Monoclinic KNa2POS3 from first principles

The starting structure is a calculated one from the Open Quantum Materials Database.

How was it computed?
We optimised the atoms and lattice with plane-wave r2SCAN in our DFT code, keeping the symmetry. For comparison we relaxed it with the hybrid HSE06 (our DFT code) and PBEsol (our DFT code).

Computing times, on virtual CPUs of a shared Intel Xeon server
Method | k-points | One run
r2SCAN (our DFT code) | 5×5×6 | 3.7 min on 1 CPU
PBEsol (our DFT code) | 5×5×6 | 2.2 min on 1 CPU
r2SCAN+D3(BJ)-ATM (our DFT code) | 5×5×6 | 2 min on 1 CPU
DD-PBE0 (our DFT code) | 3×3×3 | 1.7 min on 1 CPU
HSE06 (our DFT code) | 3×3×3 | 2.1 min on 1 CPU
One run is the wall time to compute the 8-atom cell from scratch, at fixed geometry with those k-points, plus any analysis of its bands, orbitals and charges, which differs between methods. One run of DD-PBE0 (our DFT code) leaves out the run for its permittivity. Semilocal runs correct the energies, forces and stresses of HSE06 (our DFT code) for a coarse k-mesh, and a single run's time leaves them out.

The formation energy's elemental references include orthorhombic P and the S8 molecule. The HSE06 k-mesh is coarse, which can put its gap about 0.05 eV off.

Where are the atoms?
The crystal is monoclinic (Cm). Its primitive cell in POSCAR format:
KNa2POS3
1.0
3.8736 -4.7782 0.0496
3.8736 4.7782 0.0496
-3.2987 0 4.7071
O Na P S K
1 2 1 3 1
Direct
0.4668 0.4668 0.2686
0.7524 0.3176 0.4812
0.3176 0.7524 0.4812
0.4878 0.4878 0.0192
0.1998 0.1998 0.6444
0.8229 0.4698 0.0353
0.4698 0.8229 0.0353
0.0125 0.0125 0.0073

What is known of its stability?
At 0 K, r2SCAN finds no imaginary vibration at the zone centre.

What does the calculation predict?
Property | r2SCAN | HSE06 | PBEsol
Band gap (eV) | 3.63 | 4.21 | 3.04
Formation energy (eV/atom) | −1.432 | −1.339 | −1.273
Volume per atom (Å³) | 21.98 | 22.38 | 21.70
Mean static permittivity | 7.1 | n/a | 7.8
Bulk modulus (GPa) | n/a | 24 | 25
Harmonic-mean electron mass (m_e) | n/a | 0.375 | n/a

In r2SCAN the valence edge is mainly S p. Local-orbital LDA in the program CP2K disagrees on the harmonic-mean electron mass, giving 1.110 m_e. The hybrid DD-PBE0 in our DFT code disagrees on the band gap, giving 5.43 eV. Local-orbital PBEsol+D3 in the program SIESTA has no result, as its relaxation didn't settle in 14 steps.